Relaxed structures from a DFT study of Er on In's site in InAs (F-43m)

They can include metastable forms and reference structures, such as a clean host or a free molecule. Learned potentials proposed many of the starting structures, and made any amorphous part.

A periodic cell (As27ErIn26), relaxed in r2SCAN+rVV10:
54
Lattice="9.1235 0 -9.1235 0 9.1235 -9.1235 9.1235 9.1235 0" pbc="T T T"
As 10.648 10.666 -16.728
As 13.67 13.671 -16.718
As 16.64 16.651 -16.637
In 9.121 6.065 -15.168
In 12.169 9.156 -15.2
As 10.649 7.612 -13.687
As 7.602 10.65 -13.683
As 13.683 10.665 -13.688
As 10.65 13.665 -13.707
As 16.721 13.675 -13.669
As 13.683 16.729 -13.683
In 9.125 3.055 -12.165
In 6.084 6.092 -12.161
In 12.171 6.095 -12.166
In 9.122 9.127 -12.165
In 15.197 9.153 -12.174
In 12.16 12.17 -12.157
In 9.138 15.18 -12.199
As 16.705 10.687 -10.66
As 10.734 16.65 -10.727
As 10.65 4.57 -10.648
As 7.604 7.606 -10.642
As 13.691 7.611 -10.645
As 10.641 10.645 -10.641
As 4.568 10.655 -10.642
As 7.61 13.696 -10.639
As 13.695 13.677 -10.648
In 6.076 3.057 -9.122
In 12.165 3.052 -9.119
In 3.077 6.067 -9.119
In 9.124 6.083 -9.123
In 15.174 6.06 -9.115
In 6.082 9.129 -9.122
In 12.166 9.127 -9.121
In 9.127 12.172 -9.118
Er 9.106 18.134 -9.14
As 7.597 4.569 -7.599
As 4.562 7.612 -7.595
As 10.642 7.605 -7.604
As 7.608 10.644 -7.602
As 13.681 10.651 -7.603
As 10.642 13.697 -7.601
In 6.058 0.016 -6.058
In 9.123 3.045 -6.088
In 3.039 3.053 -6.082
In 6.083 6.094 -6.074
In 12.164 6.091 -6.082
In 9.127 9.126 -6.076
In 6.092 12.17 -6.086
As 4.562 4.564 -4.56
As 7.604 7.609 -4.554
As 10.644 10.651 -4.561
In 3.067 0.02 -3.057
In 6.091 3.056 -3.035

A periodic cell (As27ErIn26, charge +2), relaxed in r2SCAN+rVV10:
54
Lattice="9.1235 0 -9.1235 0 9.1235 -9.1235 9.1235 9.1235 0" pbc="T T T"
In 15.215 15.307 -18.057
As 9.669 9.716 -17.037
As 13.755 13.712 -16.633
As 16.981 17.004 -16.426
In 9.231 6.063 -15.027
As 10.622 13.428 -13.983
As 13.458 10.61 -13.942
As 16.715 13.677 -13.663
As 13.701 16.681 -13.705
As 10.689 7.637 -13.531
As 7.582 10.713 -13.513
In 9.381 15.049 -12.385
In 15.066 9.349 -12.327
In 12.13 12.136 -12.246
In 6.092 6.086 -12.137
In 9.117 9.144 -12.06
In 12.279 6.175 -12.044
In 6.172 12.368 -12.019
As 10.845 16.637 -10.814
As 16.689 10.704 -10.687
As 13.66 13.634 -10.735
As 10.618 4.616 -10.621
As 7.594 7.589 -10.603
As 4.663 10.628 -10.622
As 10.655 10.702 -10.604
As 13.804 7.758 -10.546
As 7.763 13.914 -10.517
In 6.059 3.111 -9.152
In 3.147 6.057 -9.154
In 9.12 6.124 -9.053
In 6.144 9.117 -9.036
In 12.191 9.242 -9.043
In 9.208 12.238 -9.031
As 7.577 4.589 -7.594
As 4.587 7.594 -7.584
As 10.662 7.655 -7.592
As 7.678 10.659 -7.575
As 13.732 10.736 -7.546
As 10.719 13.779 -7.546
In 8.951 2.735 -6.328
In 2.734 9.024 -6.34
In 12.118 6.096 -6.091
In 3.115 3.149 -6.03
In 6.135 6.15 -5.979
In 9.184 9.159 -6.016
In 6.132 12.101 -6.049
In 6.029 0.129 -5.922
As 10.716 10.714 -4.56
As 4.614 4.641 -4.46
As 7.684 7.662 -4.421
In 3.132 0.058 -3.118
In 0.033 3.051 -3.052
Er 8.303 8.144 -1.029
In 3.308 3.299 -0.244

A periodic cell (As64ErIn63), relaxed in r2SCAN+rVV10:
128
Lattice="-12.1647 0 12.1647 0 12.1647 12.1647 -12.1647 12.1647 0" pbc="T T T"
In -6.077 6.075 0.007
In -6.081 3.039 3.042
In -9.125 6.083 3.04
In -3.043 6.082 3.042
In -6.083 9.123 3.041
In -12.161 15.215 3.052
As -4.563 4.562 4.563
As -7.604 7.602 4.561
As -10.645 10.642 4.56
As -13.688 13.682 4.56
In -6.083 0.003 6.083
In -9.123 3.039 6.084
In -3.042 3.04 6.082
In -12.159 6.074 6.089
In -6.082 6.085 6.083
In -0.006 6.072 6.075
In -15.206 9.122 6.089
In -9.124 9.124 6.082
In -3.039 9.123 6.084
In -12.164 12.164 6.081
In -6.083 12.155 6.082
In -9.126 15.202 6.085
As -7.601 4.562 7.601
As -10.644 7.603 7.603
As -4.56 7.603 7.604
As -13.683 10.646 7.604
As -7.604 10.641 7.604
As -16.726 13.684 7.603
As -10.646 13.683 7.605
As -13.688 16.724 7.603
In -6.082 3.04 9.122
In -15.203 6.083 9.127
In -9.123 6.082 9.123
In -3.039 6.084 9.125
In -18.241 9.122 9.125
In -12.164 9.124 9.124
In -6.081 9.123 9.125
In -15.206 12.165 9.124
In -9.123 12.164 9.124
In -12.166 15.206 9.123
In -6.086 15.202 9.125
In -9.123 18.237 9.123
As -10.643 4.561 10.643
As -13.683 7.604 10.646
As -7.603 7.602 10.643
As -16.726 10.646 10.646
As -10.644 10.644 10.644
As -4.56 10.641 10.645
As -19.768 13.684 10.642
As -13.684 13.685 10.644
As -7.605 13.683 10.646
As -16.726 16.724 10.64
As -10.646 16.724 10.646
As -13.684 19.768 10.644
In -12.165 6.08 12.165
In -6.088 6.074 12.158
In -15.206 9.124 12.165
In -9.123 9.123 12.165
In -18.249 12.164 12.166
In -12.165 12.164 12.165
In -6.081 12.163 12.164
In -21.275 15.217 12.169
In -15.206 15.206 12.164
In -9.123 15.206 12.166
In -12.164 18.248 12.165
In -15.235 21.257 12.176
Er -12.169 24.29 12.161
As -13.688 4.561 13.686
As -16.725 7.603 13.685
As -10.646 7.604 13.683
As -19.768 10.641 13.685
As -13.685 10.644 13.685
As -7.604 10.646 13.684
As -22.77 13.719 13.723
As -16.723 13.683 13.683
As -10.644 13.684 13.685
As -4.561 13.682 13.687
As -19.761 16.73 13.688
As -13.683 16.724 13.684
As -7.603 16.724 13.689
As -16.746 19.744 13.693
As -10.644 19.769 13.686
As -13.749 22.741 13.748
In -9.127 6.082 15.203
In -12.165 9.123 15.206
In -6.09 9.121 15.205
In -21.271 12.171 15.223
In -15.205 12.164 15.207
In -9.124 12.165 15.206
In -18.244 15.202 15.204
In -12.163 15.206 15.206
In -15.207 18.237 15.207
In -12.176 21.258 15.236
In -15.232 24.318 15.231
As -13.686 7.602 16.725
As -16.725 10.641 16.726
As -10.646 10.646 16.725
As -19.756 13.687 16.738
As -13.682 13.683 16.725
As -7.603 13.685 16.727
As -22.807 16.728 16.731
As -16.729 16.721 16.728
As -10.641 16.724 16.727
As -13.694 19.745 16.746
As -19.77 19.761 16.724
As -16.742 22.797 16.741
In -9.124 9.122 18.24
In -12.165 12.163 18.25
In -15.205 15.202 18.243
In -18.247 18.245 18.247
As -22.8 19.743 19.746
As -13.684 10.64 19.77
As -16.739 13.687 19.755
As -10.642 13.683 19.77
As -19.766 16.721 19.765
As -13.69 16.73 19.761
As -16.725 19.762 19.769
As -19.753 22.797 19.753
In -15.225 12.171 21.269
In -12.171 15.218 21.274
In -24.317 21.256 21.258
In -21.263 24.318 21.264
As -22.746 22.741 22.746
As -13.729 13.723 22.767
As -16.735 16.731 22.804
As -19.748 19.745 22.801
In -15.222 15.219 24.323
In -21.259 21.258 24.319

A periodic cell (As27ErIn26), relaxed in HSE06:
54
Lattice="9.1235 0 -9.1235 0 9.1235 -9.1235 9.1235 9.1235 0" pbc="T T T"
As 10.648 10.666 -16.728
As 13.67 13.671 -16.718
As 16.64 16.651 -16.637
In 9.121 6.065 -15.168
In 12.169 9.156 -15.2
As 10.649 7.612 -13.687
As 7.602 10.65 -13.683
As 13.683 10.665 -13.688
As 10.65 13.665 -13.707
As 16.721 13.675 -13.669
As 13.683 16.729 -13.683
In 9.125 3.055 -12.165
In 6.084 6.092 -12.161
In 12.171 6.095 -12.166
In 9.122 9.127 -12.165
In 15.197 9.153 -12.174
In 12.16 12.17 -12.157
In 9.138 15.18 -12.199
As 16.705 10.687 -10.66
As 10.734 16.65 -10.727
As 10.65 4.57 -10.648
As 7.604 7.606 -10.642
As 13.691 7.611 -10.645
As 10.641 10.645 -10.641
As 4.568 10.655 -10.642
As 7.61 13.696 -10.639
As 13.695 13.677 -10.648
In 6.076 3.057 -9.122
In 12.165 3.052 -9.119
In 3.077 6.067 -9.119
In 9.124 6.083 -9.123
In 15.174 6.06 -9.115
In 6.082 9.129 -9.122
In 12.166 9.127 -9.121
In 9.127 12.172 -9.118
Er 9.106 18.134 -9.14
As 7.597 4.569 -7.599
As 4.562 7.612 -7.595
As 10.642 7.605 -7.604
As 7.608 10.644 -7.602
As 13.681 10.651 -7.603
As 10.642 13.697 -7.601
In 6.058 0.016 -6.058
In 9.123 3.045 -6.088
In 3.039 3.053 -6.082
In 6.083 6.094 -6.074
In 12.164 6.091 -6.082
In 9.127 9.126 -6.076
In 6.092 12.17 -6.086
As 4.562 4.564 -4.56
As 7.604 7.609 -4.554
As 10.644 10.651 -4.561
In 3.067 0.02 -3.057
In 6.091 3.056 -3.035

A periodic cell (As27ErIn26, charge +2), relaxed in HSE06:
54
Lattice="9.1235 0 -9.1235 0 9.1235 -9.1235 9.1235 9.1235 0" pbc="T T T"
In 15.242 15.319 -18.114
As 9.692 9.695 -16.979
As 13.789 13.761 -16.638
As 17.015 17.023 -16.389
In 9.233 6.05 -15.034
As 10.623 13.436 -13.977
As 13.455 10.624 -13.947
As 16.718 13.683 -13.664
As 13.703 16.694 -13.694
As 10.676 7.619 -13.521
As 7.588 10.701 -13.509
In 9.357 15.056 -12.387
In 15.057 9.336 -12.344
In 12.135 12.147 -12.24
In 6.093 6.085 -12.133
In 12.266 6.158 -12.055
In 9.119 9.14 -12.046
In 6.163 12.337 -12.038
As 10.844 16.613 -10.823
As 16.642 10.731 -10.74
As 13.665 13.641 -10.718
As 10.614 4.618 -10.623
As 7.59 7.591 -10.587
As 13.799 7.757 -10.572
As 4.647 10.635 -10.62
As 10.664 10.699 -10.607
As 7.761 13.891 -10.545
In 6.056 3.096 -9.147
In 3.13 6.052 -9.149
In 9.118 6.119 -9.041
In 6.132 9.122 -9.032
In 12.19 9.223 -9.05
In 9.203 12.232 -9.041
As 7.583 4.566 -7.59
As 4.566 7.599 -7.585
As 10.657 7.657 -7.588
As 7.673 10.661 -7.58
As 13.733 10.716 -7.549
As 10.715 13.763 -7.548
In 8.952 2.73 -6.296
In 2.737 8.996 -6.287
In 12.12 6.11 -6.083
In 6.135 12.109 -6.056
In 3.111 3.127 -6.032
In 6.128 6.142 -6.002
In 9.173 9.159 -6.017
In 6.037 0.123 -5.92
As 10.706 10.706 -4.554
As 4.612 4.634 -4.472
As 7.669 7.658 -4.439
In 3.114 0.05 -3.105
In 0.026 3.049 -3.057
Er 8.354 8.228 -0.979
In 3.374 3.378 -0.283

A periodic cell (As27ErIn26), relaxed in DD-RSH-CAM:
54
Lattice="9.1235 0 -9.1235 0 9.1235 -9.1235 9.1235 9.1235 0" pbc="T T T"
As 10.648 10.666 -16.728
As 13.67 13.671 -16.718
As 16.64 16.651 -16.637
In 9.121 6.065 -15.168
In 12.169 9.156 -15.2
As 10.649 7.612 -13.687
As 7.602 10.65 -13.683
As 13.683 10.665 -13.688
As 10.65 13.665 -13.707
As 16.721 13.675 -13.669
As 13.683 16.729 -13.683
In 9.125 3.055 -12.165
In 6.084 6.092 -12.161
In 12.171 6.095 -12.166
In 9.122 9.127 -12.165
In 15.197 9.153 -12.174
In 12.16 12.17 -12.157
In 9.138 15.18 -12.199
As 16.705 10.687 -10.66
As 10.734 16.65 -10.727
As 10.65 4.57 -10.648
As 7.604 7.606 -10.642
As 13.691 7.611 -10.645
As 10.641 10.645 -10.641
As 4.568 10.655 -10.642
As 7.61 13.696 -10.639
As 13.695 13.677 -10.648
In 6.076 3.057 -9.122
In 12.165 3.052 -9.119
In 3.077 6.067 -9.119
In 9.124 6.083 -9.123
In 15.174 6.06 -9.115
In 6.082 9.129 -9.122
In 12.166 9.127 -9.121
In 9.127 12.172 -9.118
Er 9.106 18.134 -9.14
As 7.597 4.569 -7.599
As 4.562 7.612 -7.595
As 10.642 7.605 -7.604
As 7.608 10.644 -7.602
As 13.681 10.651 -7.603
As 10.642 13.697 -7.601
In 6.058 0.016 -6.058
In 9.123 3.045 -6.088
In 3.039 3.053 -6.082
In 6.083 6.094 -6.074
In 12.164 6.091 -6.082
In 9.127 9.126 -6.076
In 6.092 12.17 -6.086
As 4.562 4.564 -4.56
As 7.604 7.609 -4.554
As 10.644 10.651 -4.561
In 3.067 0.02 -3.057
In 6.091 3.056 -3.035

A periodic cell (As27ErIn26, charge +2), relaxed in DD-RSH-CAM:
54
Lattice="9.1235 0 -9.1235 0 9.1235 -9.1235 9.1235 9.1235 0" pbc="T T T"
In 15.223 15.309 -18.064
As 9.688 9.7 -17.061
As 13.758 13.722 -16.625
As 17 17.019 -16.414
In 9.232 6.063 -15.029
As 13.447 10.611 -13.953
As 10.614 13.411 -13.996
As 16.719 13.678 -13.663
As 13.703 16.69 -13.705
As 10.693 7.63 -13.527
As 7.583 10.721 -13.506
In 9.388 15.046 -12.39
In 15.061 9.355 -12.336
In 12.13 12.138 -12.249
In 6.092 6.085 -12.138
In 9.121 9.146 -12.062
In 12.28 6.168 -12.039
In 6.166 12.362 -12.013
As 10.845 16.632 -10.808
As 16.669 10.72 -10.702
As 13.662 13.632 -10.729
As 10.611 4.617 -10.619
As 7.596 7.593 -10.602
As 13.819 7.758 -10.556
As 4.655 10.622 -10.618
As 10.657 10.703 -10.607
As 7.765 13.922 -10.529
In 3.142 6.056 -9.15
In 6.06 3.107 -9.145
In 12.194 9.232 -9.051
In 9.116 6.123 -9.045
In 6.141 9.115 -9.031
In 9.203 12.242 -9.038
As 7.583 4.577 -7.58
As 4.569 7.604 -7.576
As 10.659 7.659 -7.59
As 7.68 10.659 -7.577
As 13.733 10.726 -7.547
As 10.716 13.778 -7.547
In 8.957 2.708 -6.332
In 2.718 9.024 -6.329
In 12.111 6.1 -6.081
In 3.115 3.143 -6.032
In 6.135 6.155 -5.986
In 9.175 9.154 -6.009
In 6.133 12.099 -6.046
In 6.039 0.131 -5.921
As 10.713 10.712 -4.561
As 4.618 4.642 -4.464
As 7.679 7.657 -4.411
In 3.122 0.053 -3.113
In 0.03 3.047 -3.053
Er 8.313 8.17 -1.022
In 3.324 3.318 -0.253
